Relaxed structures: YB2

In YB2, every B atom was replaced by C, P or Ga. Each began in the structure of YB2, and the atoms and the lattice relaxed within its symmetry.

YP2 (P6/mmm), unstable to distortion according to a learned potential, relaxed in PBEsol (VASP):
{"group": "P6/mmm", "cell": {"a": 4.114, "c": 3.697}, "sites": [["P", "2d", "1/3", "2/3", 0.5], ["Y", "1a", 0, 0, 0]]}

YC2 (P6/mmm), held on the lattice of YB2, relaxed in PBEsol (VASP):
{"group": "P6/mmm", "cell": {"a": 3.273, "c": 3.822}, "sites": [["C", "2d", "1/3", "2/3", 0.5], ["Y", "1a", 0, 0, 0]]}
